Hexagonal MoZrSe4 from first principles

This crystal was built from MoReS4 (P-6m2; itself made from MoS2 by substitution) by replacing S by Se, then replacing Re by Zr.

rev-vdW-DF2: plane-wave DFT (VASP), gave the structure

Computing times, on virtual CPUs of a shared server
Method | k-points | One run
rev-vdW-DF2 (VASP) | 12×12×3 | 2.1 min on 1 CPU
r2SCAN+rVV10 (VASP) | 12×12×3 | 6.5 min on 1 CPU
One run is the wall time to compute the 6-atom cell from scratch, at fixed geometry with those k-points, plus any analysis of its bands, orbitals and charges, which differs between methods.

Formation energy (eV/atom): rev-vdW-DF2 gives −0.878
Volume per atom (Å³): rev-vdW-DF2 gives 22.68

It has no band gap in rev-vdW-DF2.

data_MoZrSe4
_symmetry_space_group_name_H-M 'P-6m2'
_symmetry_Int_Tables_number 187
_cell_length_a 3.489
_cell_length_b 3.489
_cell_length_c 12.909
_cell_angle_alpha 90
_cell_angle_beta 90
_cell_angle_gamma 120
loop_
_atom_site_label
_atom_site_fract_x
_atom_site_fract_y
_atom_site_fract_z
Se1 0.6667 0.3333 0.3749
Se2 0.3333 0.6667 0.1355
Mo1 0.3333 0.6667 0.5
Zr1 0.6667 0.3333 0

Zr has 6 Se at 2.67 Å; Mo has 6 Se at 2.58 Å.